Relaxed structures: TiRuIrGa

In TiRuIrGa, every Ti atom was replaced by V or Hf. Each began in the structure of TiRuIrGa, and the atoms and the lattice relaxed within its symmetry.

TiRuIrGa (F-43m), relaxed in PBEsol (Quantum ESPRESSO):
{"group": "F-43m", "cell": {"a": 6.044}, "sites": [["Ga", "4b", 0, 0, 0.5], ["Ir", "4d", 0.25, 0.25, 0.75], ["Ru", "4c", 0.25, 0.25, 0.25], ["Ti", "4a", 0, 0, 0]]}

TiRuIrGa (F-43m), relaxed in LDA (GPAW):
{"group": "F-43m", "cell": {"a": 6.005}, "sites": [["Ga", "4b", 0, 0, 0.5], ["Ir", "4d", 0.25, 0.25, 0.75], ["Ru", "4c", 0.25, 0.25, 0.25], ["Ti", "4a", 0, 0, 0]]}

TiRuIrGa (F-43m), relaxed in rSCAN (GPAW):
{"group": "F-43m", "cell": {"a": 6.072}, "sites": [["Ga", "4b", 0, 0, 0.5], ["Ir", "4d", 0.25, 0.25, 0.75], ["Ru", "4c", 0.25, 0.25, 0.25], ["Ti", "4a", 0, 0, 0]]}

TiRuIrGa (F-43m), relaxed in TM (VASP):
{"group": "F-43m", "cell": {"a": 6.062}, "sites": [["Ga", "4b", 0, 0, 0.5], ["Ir", "4d", 0.25, 0.25, 0.75], ["Ru", "4c", 0.25, 0.25, 0.25], ["Ti", "4a", 0, 0, 0]]}

VRuIrGa (F-43m), spin-polarized, relaxed in LDA (GPAW):
{"group": "F-43m", "cell": {"a": 5.946}, "sites": [["Ga", "4b", 0, 0, 0.5], ["Ir", "4d", 0.25, 0.25, 0.75], ["Ru", "4c", 0.25, 0.25, 0.25], ["V", "4a", 0, 0, 0]]}

VRuIrGa (F-43m), spin-polarized, relaxed in rSCAN (GPAW):
{"group": "F-43m", "cell": {"a": 6.017}, "sites": [["Ga", "4b", 0, 0, 0.5], ["Ir", "4d", 0.25, 0.25, 0.75], ["Ru", "4c", 0.25, 0.25, 0.25], ["V", "4a", 0, 0, 0]]}

VRuIrGa (F-43m), spin-polarized, relaxed in TM (VASP):
{"group": "F-43m", "cell": {"a": 6.007}, "sites": [["Ga", "4b", 0, 0, 0.5], ["Ir", "4d", 0.25, 0.25, 0.75], ["Ru", "4c", 0.25, 0.25, 0.25], ["V", "4a", 0, 0, 0]]}

HfRuIrGa (F-43m), relaxed in PBEsol (Quantum ESPRESSO):
{"group": "F-43m", "cell": {"a": 6.221}, "sites": [["Ga", "4b", 0, 0, 0.5], ["Hf", "4a", 0, 0, 0], ["Ir", "4d", 0.25, 0.25, 0.75], ["Ru", "4c", 0.25, 0.25, 0.25]]}

HfRuIrGa (F-43m), relaxed in LDA (GPAW):
{"group": "F-43m", "cell": {"a": 6.18}, "sites": [["Ga", "4b", 0, 0, 0.5], ["Hf", "4a", 0, 0, 0], ["Ir", "4d", 0.25, 0.25, 0.75], ["Ru", "4c", 0.25, 0.25, 0.25]]}

HfRuIrGa (F-43m), relaxed in rSCAN (GPAW):
{"group": "F-43m", "cell": {"a": 6.251}, "sites": [["Ga", "4b", 0, 0, 0.5], ["Hf", "4a", 0, 0, 0], ["Ir", "4d", 0.25, 0.25, 0.75], ["Ru", "4c", 0.25, 0.25, 0.25]]}

HfRuIrGa (F-43m), relaxed in TM (VASP):
{"group": "F-43m", "cell": {"a": 6.233}, "sites": [["Ga", "4b", 0, 0, 0.5], ["Hf", "4a", 0, 0, 0], ["Ir", "4d", 0.25, 0.25, 0.75], ["Ru", "4c", 0.25, 0.25, 0.25]]}

HfRuIrGa (F-43m), held on the lattice of TiRuIrGa, relaxed in r2SCAN (VASP):
{"group": "F-43m", "cell": {"a": 6.08}, "sites": [["Ga", "4b", 0, 0, 0.5], ["Hf", "4a", 0, 0, 0], ["Ir", "4d", 0.25, 0.25, 0.75], ["Ru", "4c", 0.25, 0.25, 0.25]]}

HfRuIrGa (F-43m), held on the lattice of TiRuIrGa, relaxed in PBEsol (Quantum ESPRESSO):
{"group": "F-43m", "cell": {"a": 6.044}, "sites": [["Ga", "4b", 0, 0, 0.5], ["Hf", "4a", 0, 0, 0], ["Ir", "4d", 0.25, 0.25, 0.75], ["Ru", "4c", 0.25, 0.25, 0.25]]}

HfRuIrGa (F-43m), held on the lattice of TiRuIrGa, relaxed in LDA (GPAW):
{"group": "F-43m", "cell": {"a": 6.005}, "sites": [["Ga", "4b", 0, 0, 0.5], ["Hf", "4a", 0, 0, 0], ["Ir", "4d", 0.25, 0.25, 0.75], ["Ru", "4c", 0.25, 0.25, 0.25]]}

HfRuIrGa (F-43m), held on the lattice of TiRuIrGa, relaxed in rSCAN (GPAW):
{"group": "F-43m", "cell": {"a": 6.072}, "sites": [["Ga", "4b", 0, 0, 0.5], ["Hf", "4a", 0, 0, 0], ["Ir", "4d", 0.25, 0.25, 0.75], ["Ru", "4c", 0.25, 0.25, 0.25]]}

HfRuIrGa (F-43m), held on the lattice of TiRuIrGa, relaxed in TM (VASP):
{"group": "F-43m", "cell": {"a": 6.063}, "sites": [["Ga", "4b", 0, 0, 0.5], ["Hf", "4a", 0, 0, 0], ["Ir", "4d", 0.25, 0.25, 0.75], ["Ru", "4c", 0.25, 0.25, 0.25]]}
